Relaxed structures: Sn4SiGe5

In Sn4SiGe5, every Sn atom was replaced by C or Pb. Each began in the structure of Sn4SiGe5, and the atoms and the lattice relaxed within its symmetry.

Sn4SiGe5 (Cm), relaxed in BEEF-vdW (VASP):
{"group": "Cm", "cell": {"a": 22.401, "b": 4.329, "c": 6.151, "beta": 105.63}, "sites": [["Ge", "2a", 0.051, 0.5, 0.9419], ["Ge", "2a", 0.1523, 0.5, 0.2514], ["Ge", "2a", 0.2553, 0, 0.9034], ["Ge", "2a", 0.3492, 0, 0.7472], ["Ge", "2a", 0.4504, 0, 0.0559], ["Si", "2a", 0.2444, 0.5, 0.1081], ["Sn", "2a", 0.0527, 0, 0.6864], ["Sn", "2a", 0.1604, 0, 0.5195], ["Sn", "2a", 0.3385, 0.5, 0.4777], ["Sn", "2a", 0.4459, 0.5, 0.3085]]}

Sn4SiGe5 (Cm), relaxed in r2SCAN+SOC (our DFT code):
{"group": "Cm", "cell": {"a": 21.956, "b": 4.246, "c": 6.027, "beta": 105.65}, "sites": [["Ge", "2a", 0.0498, 0.5, 0.9437], ["Ge", "2a", 0.1507, 0.5, 0.253], ["Ge", "2a", 0.2447, 0.5, 0.0988], ["Ge", "2a", 0.3483, 0, 0.7486], ["Ge", "2a", 0.4494, 0, 0.0579], ["Si", "2a", 0.2555, 0, 0.8923], ["Sn", "2a", 0.0537, 0, 0.6915], ["Sn", "2a", 0.1609, 0, 0.5213], ["Sn", "2a", 0.34, 0.5, 0.481], ["Sn", "2a", 0.4472, 0.5, 0.312]]}

Sn4SiGe5 (Cm), relaxed in LDA (CP2K):
{"group": "Cm", "cell": {"a": 21.576, "b": 4.176, "c": 5.918, "beta": 105.64}, "sites": [["Ge", "2a", 0.0505, 0.5, 0.9414], ["Ge", "2a", 0.1514, 0.5, 0.2525], ["Ge", "2a", 0.2553, 0, 0.9004], ["Ge", "2a", 0.3495, 0, 0.746], ["Ge", "2a", 0.4502, 0, 0.0571], ["Si", "2a", 0.2446, 0.5, 0.1079], ["Sn", "2a", 0.0527, 0, 0.6871], ["Sn", "2a", 0.1597, 0, 0.5196], ["Sn", "2a", 0.3396, 0.5, 0.4784], ["Sn", "2a", 0.4465, 0.5, 0.3096]]}

C4SiGe5 (Cm), relaxed in r2SCAN (our DFT code):
{"group": "Cm", "cell": {"a": 16.942, "b": 3.348, "c": 4.952, "beta": 105.83}, "sites": [["C", "2a", 0.0418, 0, 0.6174], ["C", "2a", 0.123, 0, 0.5235], ["C", "2a", 0.375, 0.5, 0.4663], ["C", "2a", 0.4572, 0.5, 0.3775], ["Ge", "2a", 0.0501, 0.5, 0.8639], ["Ge", "2a", 0.1474, 0.5, 0.3201], ["Ge", "2a", 0.2314, 0, 0.8371], ["Ge", "2a", 0.3529, 0, 0.6778], ["Ge", "2a", 0.4508, 0, 0.1323], ["Si", "2a", 0.2704, 0.5, 0.1842]]}

C4SiGe5 (Cm), relaxed in PBEsol (our DFT code):
{"group": "Cm", "cell": {"a": 16.832, "b": 3.302, "c": 4.997, "beta": 105.42}, "sites": [["C", "2a", 0.0414, 0, 0.6129], ["C", "2a", 0.1215, 0, 0.5184], ["C", "2a", 0.3768, 0.5, 0.4711], ["C", "2a", 0.458, 0.5, 0.3824], ["Ge", "2a", 0.0502, 0.5, 0.861], ["Ge", "2a", 0.147, 0.5, 0.3182], ["Ge", "2a", 0.229, 0, 0.8312], ["Ge", "2a", 0.353, 0, 0.6777], ["Ge", "2a", 0.4503, 0, 0.1351], ["Si", "2a", 0.2728, 0.5, 0.192]]}

C4SiGe5 (Cm), relaxed in HSE06 (our DFT code):
{"group": "Cm", "cell": {"a": 16.89, "b": 3.337, "c": 4.944, "beta": 105.85}, "sites": [["C", "2a", 0.0426, 0, 0.6221], ["C", "2a", 0.1247, 0, 0.5332], ["C", "2a", 0.3772, 0.5, 0.4765], ["C", "2a", 0.4583, 0.5, 0.383], ["Ge", "2a", 0.0492, 0.5, 0.8662], ["Ge", "2a", 0.1473, 0.5, 0.3233], ["Ge", "2a", 0.2692, 0.5, 0.1636], ["Ge", "2a", 0.3524, 0, 0.6788], ["Ge", "2a", 0.4497, 0, 0.1375], ["Si", "2a", 0.2292, 0, 0.8158]]}

C4SiGe5 (Cm), relaxed in LDA (CP2K):
{"group": "Cm", "cell": {"a": 16.71, "b": 3.265, "c": 4.928, "beta": 105.51}, "sites": [["C", "2a", 0.0417, 0, 0.6152], ["C", "2a", 0.1223, 0, 0.52], ["C", "2a", 0.376, 0.5, 0.4702], ["C", "2a", 0.4576, 0.5, 0.3806], ["Ge", "2a", 0.05, 0.5, 0.8635], ["Ge", "2a", 0.1467, 0.5, 0.3177], ["Ge", "2a", 0.2304, 0, 0.8301], ["Ge", "2a", 0.3533, 0, 0.6788], ["Ge", "2a", 0.4505, 0, 0.1331], ["Si", "2a", 0.2715, 0.5, 0.1908]]}

Pb4SiGe5 (Cm), relaxed in PBEsol (our DFT code):
{"group": "Cm", "cell": {"a": 22.368, "b": 4.329, "c": 6.192, "beta": 105.62}, "sites": [["Ge", "2a", 0.05, 0.5, 0.9453], ["Ge", "2a", 0.1505, 0.5, 0.2383], ["Ge", "2a", 0.2588, 0, 0.9145], ["Ge", "2a", 0.3507, 0, 0.7604], ["Ge", "2a", 0.4513, 0, 0.0524], ["Pb", "2a", 0.0553, 0, 0.6865], ["Pb", "2a", 0.1664, 0, 0.5165], ["Pb", "2a", 0.3327, 0.5, 0.482], ["Pb", "2a", 0.4432, 0.5, 0.3079], ["Si", "2a", 0.2411, 0.5, 0.0962]]}

Pb4SiGe5 (Cm), relaxed in BEEF-vdW (VASP):
{"group": "Cm", "cell": {"a": 22.957, "b": 4.442, "c": 6.384, "beta": 105.65}, "sites": [["Ge", "2a", 0.0504, 0.5, 0.9468], ["Ge", "2a", 0.1514, 0.5, 0.2371], ["Ge", "2a", 0.2585, 0, 0.9153], ["Ge", "2a", 0.3501, 0, 0.7616], ["Ge", "2a", 0.4513, 0, 0.0505], ["Pb", "2a", 0.055, 0, 0.6878], ["Pb", "2a", 0.1659, 0, 0.516], ["Pb", "2a", 0.333, 0.5, 0.4816], ["Pb", "2a", 0.4434, 0.5, 0.3062], ["Si", "2a", 0.2411, 0.5, 0.0971]]}

Pb4SiGe5 (Cm), relaxed in r2SCAN+SOC (our DFT code):
{"group": "Cm", "cell": {"a": 22.375, "b": 4.341, "c": 6.216, "beta": 105.62}, "sites": [["Ge", "2a", 0.0504, 0.5, 0.9467], ["Ge", "2a", 0.1512, 0.5, 0.24], ["Ge", "2a", 0.2577, 0, 0.9108], ["Ge", "2a", 0.3502, 0, 0.7586], ["Ge", "2a", 0.451, 0, 0.0514], ["Pb", "2a", 0.0543, 0, 0.6892], ["Pb", "2a", 0.1644, 0, 0.5159], ["Pb", "2a", 0.3345, 0.5, 0.4823], ["Pb", "2a", 0.4442, 0.5, 0.306], ["Si", "2a", 0.2422, 0.5, 0.0989]]}

Pb4SiGe5 (Cm), relaxed in HSE06 (our DFT code):
{"group": "Cm", "cell": {"a": 22.379, "b": 4.338, "c": 6.211, "beta": 105.65}, "sites": [["Ge", "2a", 0.0504, 0.5, 0.9463], ["Ge", "2a", 0.1512, 0.5, 0.2413], ["Ge", "2a", 0.2576, 0, 0.91], ["Ge", "2a", 0.35, 0, 0.7575], ["Ge", "2a", 0.4509, 0, 0.0517], ["Pb", "2a", 0.0543, 0, 0.6888], ["Pb", "2a", 0.1643, 0, 0.5164], ["Pb", "2a", 0.3347, 0.5, 0.4819], ["Pb", "2a", 0.4443, 0.5, 0.3062], ["Si", "2a", 0.2423, 0.5, 0.0999]]}

Pb4SiGe5 (Cm), relaxed in LDA (CP2K):
{"group": "Cm", "cell": {"a": 21.896, "b": 4.246, "c": 6.04, "beta": 105.59}, "sites": [["Ge", "2a", 0.0502, 0.5, 0.945], ["Ge", "2a", 0.1509, 0.5, 0.2445], ["Ge", "2a", 0.2573, 0, 0.9078], ["Ge", "2a", 0.35, 0, 0.7539], ["Ge", "2a", 0.4506, 0, 0.0532], ["Pb", "2a", 0.054, 0, 0.6883], ["Pb", "2a", 0.163, 0, 0.5177], ["Pb", "2a", 0.3363, 0.5, 0.4806], ["Pb", "2a", 0.4451, 0.5, 0.3081], ["Si", "2a", 0.2426, 0.5, 0.101]]}

Pb4SiGe5 (Cm), held on the lattice of Sn4SiGe5, relaxed in r2SCAN (our DFT code):
{"group": "Cm", "cell": {"a": 21.96, "b": 4.246, "c": 6.029, "beta": 105.66}, "sites": [["Ge", "2a", 0.0496, 0.5, 0.9437], ["Ge", "2a", 0.1498, 0.5, 0.2373], ["Ge", "2a", 0.2594, 0, 0.9157], ["Ge", "2a", 0.3515, 0, 0.761], ["Ge", "2a", 0.4518, 0, 0.0545], ["Pb", "2a", 0.0557, 0, 0.6847], ["Pb", "2a", 0.1671, 0, 0.5164], ["Pb", "2a", 0.3319, 0.5, 0.4826], ["Pb", "2a", 0.4426, 0.5, 0.3097], ["Si", "2a", 0.2407, 0.5, 0.0943]]}

Pb4SiGe5 (Cm), held on the lattice of Sn4SiGe5, relaxed in PBEsol (our DFT code):
{"group": "Cm", "cell": {"a": 21.9, "b": 4.237, "c": 6.016, "beta": 105.61}, "sites": [["Ge", "2a", 0.0492, 0.5, 0.9403], ["Ge", "2a", 0.1489, 0.5, 0.2363], ["Ge", "2a", 0.2609, 0, 0.9208], ["Ge", "2a", 0.3525, 0, 0.7621], ["Ge", "2a", 0.4524, 0, 0.0578], ["Pb", "2a", 0.0567, 0, 0.6806], ["Pb", "2a", 0.1696, 0, 0.5171], ["Pb", "2a", 0.3292, 0.5, 0.4825], ["Pb", "2a", 0.4411, 0.5, 0.3126], ["Si", "2a", 0.2394, 0.5, 0.0899]]}

Pb4SiGe5 (Cm), held on the lattice of Sn4SiGe5, relaxed in HSE06 (our DFT code):
{"group": "Cm", "cell": {"a": 21.957, "b": 4.246, "c": 6.027, "beta": 105.66}, "sites": [["Ge", "2a", 0.0498, 0.5, 0.9435], ["Ge", "2a", 0.1502, 0.5, 0.2398], ["Ge", "2a", 0.2587, 0, 0.9135], ["Ge", "2a", 0.351, 0, 0.7587], ["Ge", "2a", 0.4514, 0, 0.0545], ["Pb", "2a", 0.0553, 0, 0.6856], ["Pb", "2a", 0.1661, 0, 0.5168], ["Pb", "2a", 0.333, 0.5, 0.4819], ["Pb", "2a", 0.4432, 0.5, 0.3089], ["Si", "2a", 0.2413, 0.5, 0.0968]]}

Pb4SiGe5 (Cm), held on the lattice of Sn4SiGe5, relaxed in LDA (CP2K):
{"group": "Cm", "cell": {"a": 21.576, "b": 4.176, "c": 5.918, "beta": 105.64}, "sites": [["Ge", "2a", 0.05, 0.5, 0.9439], ["Ge", "2a", 0.1504, 0.5, 0.244], ["Ge", "2a", 0.258, 0, 0.91], ["Ge", "2a", 0.3506, 0, 0.7544], ["Ge", "2a", 0.451, 0, 0.0544], ["Pb", "2a", 0.0544, 0, 0.6866], ["Pb", "2a", 0.164, 0, 0.5185], ["Pb", "2a", 0.3353, 0.5, 0.4802], ["Pb", "2a", 0.4445, 0.5, 0.3093], ["Si", "2a", 0.2419, 0.5, 0.0986]]}
